Relaxed structures: Nb2W2CN3

In Nb2W2CN3, one W atom in 6 (next to 2 C and 4 N) was replaced by Ti, Mn or Mo. All runs used one cell of 24 atoms, in which the atoms and the lattice relaxed.

Nb2W2CN3 (Pm), relaxed in PBEsol:
{"group": "Pm", "cell": {"a": 5.674, "b": 2.908, "c": 5.786, "beta": 119.29}, "sites": [["C", "1b", 0.0909, 0.5, 0.1661], ["N", "1a", 0.3371, 0, 0.6666], ["N", "1a", 0.8278, 0, 0.6637], ["N", "1b", 0.5785, 0.5, 0.1702], ["Nb", "1a", 0.7492, 0, 0.9974], ["Nb", "1b", 0.0013, 0.5, 0.5019], ["W", "1a", 0.2505, 0, 0.0032], ["W", "1b", 0.4979, 0.5, 0.4975]]}

Ti substituting for W (next to 2 C and 4 N) in Nb2W2CN3 (Pm), 1 in 6, relaxed in PBEsol:
24
Lattice="2.8586 -2.9071 4.8904 -2.9229 2.9067 4.9824 -5.7812 -2.9066 0.0924" pbc="T T T"
N -2.907 -1.452 1.673
Nb -1.472 0.007 2.489
N -5.075 -2.904 3.008
N -5.071 -0.008 2.999
W -3.65 -4.36 3.77
W -3.647 -1.454 3.775
N -1.455 -1.447 4.146
N -7.209 -1.459 4.253
W -0.017 -2.904 4.933
W -5.806 -2.906 5.03
W -5.797 -0.004 5.026
C 2.115 -2.899 5.276
C -3.674 -2.908 5.364
C -3.669 -0.006 5.373
Nb -2.204 -4.36 6.2
Nb -2.195 -1.456 6.214
Nb -2.21 1.454 6.184
N -0.054 -1.447 6.543
N -5.831 -1.461 6.66
Nb -4.39 -2.914 7.481
Nb -4.384 0 7.472
N -2.219 0.005 7.891
Ti -0.798 -1.454 8.66
N -4.373 -1.455 9.13

Mn substituting for W (next to 2 C and 4 N) in Nb2W2CN3 (Pm), 1 in 6, spin-polarized, relaxed in PBEsol:
24
Lattice="2.8703 -2.9017 4.8715 -2.927 2.8964 4.9556 -5.7962 -2.8979 0.0888" pbc="T T T"
N -2.919 -1.443 1.664
Nb -1.466 -2.889 2.475
Nb -1.494 0.021 2.489
N -5.085 -2.905 2.981
N -5.116 -0.039 2.963
W -3.656 -4.36 3.749
W -3.651 -1.44 3.757
Mn -3.714 1.444 3.868
N -1.458 -1.442 4.135
N -7.139 -1.456 4.247
W -0.005 -2.899 4.896
W -5.794 -2.904 4.997
W -5.792 0 4.988
C 2.116 -2.902 5.241
C -3.666 -2.895 5.339
C -3.67 -0.009 5.334
Nb -2.207 1.451 6.134
Nb -2.21 -4.353 6.17
Nb -2.178 -1.454 6.213
N -0.034 -1.456 6.463
N -5.842 -1.461 6.624
Nb -4.416 -2.933 7.454
N -2.257 0.043 7.821
N -4.38 -1.455 9.077

Mo substituting for W (next to 2 C and 4 N) in Nb2W2CN3 (Pm), 1 in 6, relaxed in PBEsol:
24
Lattice="2.8631 -2.9076 4.8936 -2.9294 2.9078 4.9871 -5.7928 -2.908 0.0934" pbc="T T T"
N -2.919 -1.453 1.675
Nb -1.474 -2.907 2.497
Nb -1.477 0.004 2.499
N -5.084 -2.909 3.004
N -5.093 -0.012 3.003
W -3.658 -4.364 3.777
W -3.657 -1.452 3.779
Mo -3.658 1.454 3.776
N -1.454 -1.452 4.155
N -7.225 -1.454 4.252
W -0.017 -2.906 4.936
W -5.811 -2.908 5.031
W -5.808 -0.001 5.03
C 2.113 -2.903 5.28
C -3.675 -2.906 5.37
C -3.677 -0.006 5.374
Nb -2.205 -4.362 6.202
Nb -2.201 -1.454 6.208
Nb -2.206 1.454 6.198
N -0.05 -1.454 6.553
N -5.849 -1.455 6.663
Nb -4.406 -2.913 7.486
N -2.231 0.013 7.895
N -4.381 -1.454 9.14
